Relaxed structures: Sn6SiO8

In Sn6SiO8, one Sn atom in 12 was replaced by Fe, Cd or Te. All runs used one cell of 30 atoms, in which the atoms and the lattice relaxed.

Sn6SiO8 (I-4m2), relaxed in HSE06:
{"group": "I-4m2", "cell": {"a": 7.339, "c": 10.379}, "sites": [["O", "8i", 0, 0.2063, 0.8968], ["O", "8i", 0, 0.3164, 0.1582], ["Si", "2c", 0, 0.5, 0.25], ["Sn", "4e", 0, 0, 0.2402], ["Sn", "8g", 0.2402, 0.2402, 0]]}

Fe substituting for Sn in Sn6SiO8 (I-4m2), 1 in 12, spin-polarized, relaxed in HSE06:
{"group": "Pmm2", "cell": {"a": 7.302, "b": 7.381, "c": 10.148}, "sites": [["Fe", "1a", 0, 0, 0.7916], ["O", "2e", 0.2006, 0, 0.0981], ["O", "2e", 0.3121, 0, 0.8378], ["O", "2f", 0.1844, 0.5, 0.3446], ["O", "2f", 0.2933, 0.5, 0.6076], ["O", "2g", 0, 0.2235, 0.8849], ["O", "2g", 0, 0.3163, 0.1583], ["O", "2h", 0.5, 0.1842, 0.6563], ["O", "2h", 0.5, 0.2928, 0.3969], ["Si", "1b", 0, 0.5, 0.2506], ["Si", "1c", 0.5, 0, 0.7482], ["Sn", "1a", 0, 0, 0.2417], ["Sn", "1d", 0.5, 0.5, 0.2581], ["Sn", "1d", 0.5, 0.5, 0.7474], ["Sn", "4i", 0.2398, 0.2409, 0.9945], ["Sn", "4i", 0.2593, 0.2604, 0.5038]]}

Fe substituting for Sn in Sn6SiO8 (I-4m2), 1 in 12, spin-polarized, relaxed in PBEsol:
{"group": "Pmm2", "cell": {"a": 7.253, "b": 7.309, "c": 9.992}, "sites": [["Fe", "1a", 0, 0, 0.787], ["O", "2e", 0.2059, 0, 0.1025], ["O", "2e", 0.3102, 0, 0.8408], ["O", "2f", 0.1864, 0.5, 0.3448], ["O", "2f", 0.2873, 0.5, 0.611], ["O", "2g", 0, 0.223, 0.8781], ["O", "2g", 0, 0.3135, 0.1558], ["O", "2h", 0.5, 0.1867, 0.6566], ["O", "2h", 0.5, 0.2871, 0.3942], ["Si", "1b", 0, 0.5, 0.2496], ["Si", "1c", 0.5, 0, 0.7495], ["Sn", "1a", 0, 0, 0.2474], ["Sn", "1d", 0.5, 0.5, 0.2548], ["Sn", "1d", 0.5, 0.5, 0.7515], ["Sn", "4i", 0.2421, 0.2426, 0.9937], ["Sn", "4i", 0.2559, 0.2565, 0.5044]]}

Fe substituting for Sn in Sn6SiO8 (I-4m2), 1 in 12, spin-polarized, relaxed in r2SCAN:
{"group": "Pmm2", "cell": {"a": 7.304, "b": 7.367, "c": 10.055}, "sites": [["Fe", "1a", 0, 0, 0.7865], ["O", "2e", 0.2008, 0, 0.0991], ["O", "2e", 0.3119, 0, 0.8391], ["O", "2f", 0.1846, 0.5, 0.345], ["O", "2f", 0.2925, 0.5, 0.6096], ["O", "2g", 0, 0.2217, 0.8808], ["O", "2g", 0, 0.3155, 0.1573], ["O", "2h", 0.5, 0.1849, 0.6568], ["O", "2h", 0.5, 0.292, 0.3969], ["Si", "1b", 0, 0.5, 0.2503], ["Si", "1c", 0.5, 0, 0.749], ["Sn", "1a", 0, 0, 0.2441], ["Sn", "1d", 0.5, 0.5, 0.2569], ["Sn", "1d", 0.5, 0.5, 0.7507], ["Sn", "4i", 0.2399, 0.2408, 0.9932], ["Sn", "4i", 0.2584, 0.2593, 0.5051]]}

Cd substituting for Sn in Sn6SiO8 (I-4m2), 1 in 12, relaxed in HSE06:
{"group": "Pmm2", "cell": {"a": 7.4, "b": 7.455, "c": 9.822}, "sites": [["Cd", "1a", 0, 0, 0.2716], ["O", "2e", 0.2174, 0, 0.1226], ["O", "2e", 0.315, 0, 0.836], ["O", "2f", 0.1844, 0.5, 0.3428], ["O", "2f", 0.2946, 0.5, 0.6034], ["O", "2g", 0, 0.1971, 0.8974], ["O", "2g", 0, 0.3159, 0.1592], ["O", "2h", 0.5, 0.1827, 0.6474], ["O", "2h", 0.5, 0.2976, 0.3833], ["Si", "1b", 0, 0.5, 0.2492], ["Si", "1c", 0.5, 0, 0.7443], ["Sn", "1a", 0, 0, 0.7519], ["Sn", "1d", 0.5, 0.5, 0.2363], ["Sn", "1d", 0.5, 0.5, 0.7491], ["Sn", "4i", 0.2359, 0.2317, 0.0113], ["Sn", "4i", 0.2641, 0.2641, 0.492]]}

Cd substituting for Sn in Sn6SiO8 (I-4m2), 1 in 12, relaxed in PBEsol:
{"group": "Pmm2", "cell": {"a": 7.332, "b": 7.388, "c": 9.739}, "sites": [["Cd", "1a", 0, 0, 0.2743], ["O", "2e", 0.2221, 0, 0.1255], ["O", "2e", 0.3122, 0, 0.838], ["O", "2f", 0.1868, 0.5, 0.3428], ["O", "2f", 0.289, 0.5, 0.6063], ["O", "2g", 0, 0.2022, 0.8935], ["O", "2g", 0, 0.3131, 0.1577], ["O", "2h", 0.5, 0.1852, 0.6484], ["O", "2h", 0.5, 0.2917, 0.381], ["Si", "1b", 0, 0.5, 0.2481], ["Si", "1c", 0.5, 0, 0.7454], ["Sn", "1a", 0, 0, 0.748], ["Sn", "1d", 0.5, 0.5, 0.2337], ["Sn", "1d", 0.5, 0.5, 0.7524], ["Sn", "4i", 0.2392, 0.2337, 0.0106], ["Sn", "4i", 0.2606, 0.2608, 0.4923]]}

Cd substituting for Sn in Sn6SiO8 (I-4m2), 1 in 12, relaxed in r2SCAN:
{"group": "Pmm2", "cell": {"a": 7.388, "b": 7.444, "c": 9.769}, "sites": [["Cd", "1a", 0, 0, 0.2764], ["O", "2e", 0.2176, 0, 0.1246], ["O", "2e", 0.3143, 0, 0.8365], ["O", "2f", 0.185, 0.5, 0.3427], ["O", "2f", 0.2939, 0.5, 0.6036], ["O", "2g", 0, 0.1976, 0.8968], ["O", "2g", 0, 0.3151, 0.1589], ["O", "2h", 0.5, 0.1832, 0.6472], ["O", "2h", 0.5, 0.2967, 0.3816], ["Si", "1b", 0, 0.5, 0.2488], ["Si", "1c", 0.5, 0, 0.7445], ["Sn", "1a", 0, 0, 0.7504], ["Sn", "1d", 0.5, 0.5, 0.2332], ["Sn", "1d", 0.5, 0.5, 0.7502], ["Sn", "4i", 0.2365, 0.2319, 0.012], ["Sn", "4i", 0.2633, 0.2632, 0.4911]]}

Te substituting for Sn in Sn6SiO8 (I-4m2), 1 in 12, relaxed in HSE06:
{"group": "Pmm2", "cell": {"a": 7.276, "b": 7.963, "c": 9.554}, "sites": [["O", "2e", 0.1901, 0, 0.1324], ["O", "2e", 0.3121, 0, 0.8421], ["O", "2f", 0.1854, 0.5, 0.3324], ["O", "2f", 0.2981, 0.5, 0.6145], ["O", "2g", 0, 0.1887, 0.8891], ["O", "2g", 0, 0.335, 0.1318], ["O", "2h", 0.5, 0.1756, 0.6525], ["O", "2h", 0.5, 0.3084, 0.3869], ["Si", "1b", 0, 0.5, 0.2342], ["Si", "1c", 0.5, 0, 0.7458], ["Sn", "1a", 0, 0, 0.74], ["Sn", "1d", 0.5, 0.5, 0.2381], ["Sn", "1d", 0.5, 0.5, 0.7655], ["Sn", "4i", 0.2344, 0.2259, 0.0075], ["Sn", "4i", 0.2595, 0.2765, 0.5005], ["Te", "1a", 0, 0, 0.2813]]}

Te substituting for Sn in Sn6SiO8 (I-4m2), 1 in 12, relaxed in PBEsol:
{"group": "Pmm2", "cell": {"a": 7.199, "b": 8.024, "c": 9.257}, "sites": [["O", "2e", 0.1939, 0, 0.1364], ["O", "2e", 0.3088, 0, 0.8422], ["O", "2f", 0.1886, 0.5, 0.3346], ["O", "2f", 0.2954, 0.5, 0.6237], ["O", "2g", 0, 0.1912, 0.8808], ["O", "2g", 0, 0.3329, 0.1316], ["O", "2h", 0.5, 0.1764, 0.6504], ["O", "2h", 0.5, 0.3067, 0.3816], ["Si", "1b", 0, 0.5, 0.2335], ["Si", "1c", 0.5, 0, 0.7432], ["Sn", "1a", 0, 0, 0.7278], ["Sn", "1d", 0.5, 0.5, 0.2294], ["Sn", "1d", 0.5, 0.5, 0.7814], ["Sn", "4i", 0.238, 0.2238, 0.0053], ["Sn", "4i", 0.2558, 0.2788, 0.502], ["Te", "1a", 0, 0, 0.2927]]}

Te substituting for Sn in Sn6SiO8 (I-4m2), 1 in 12, relaxed in r2SCAN:
{"group": "Pmm2", "cell": {"a": 7.262, "b": 7.97, "c": 9.47}, "sites": [["O", "2e", 0.1908, 0, 0.1328], ["O", "2e", 0.3113, 0, 0.8423], ["O", "2f", 0.1861, 0.5, 0.3334], ["O", "2f", 0.2981, 0.5, 0.6162], ["O", "2g", 0, 0.189, 0.8871], ["O", "2g", 0, 0.3344, 0.1321], ["O", "2h", 0.5, 0.176, 0.6521], ["O", "2h", 0.5, 0.3081, 0.3855], ["Si", "1b", 0, 0.5, 0.2343], ["Si", "1c", 0.5, 0, 0.7454], ["Sn", "1a", 0, 0, 0.7365], ["Sn", "1d", 0.5, 0.5, 0.2354], ["Sn", "1d", 0.5, 0.5, 0.7697], ["Sn", "4i", 0.2353, 0.2255, 0.0069], ["Sn", "4i", 0.2585, 0.2768, 0.5006], ["Te", "1a", 0, 0, 0.2855]]}
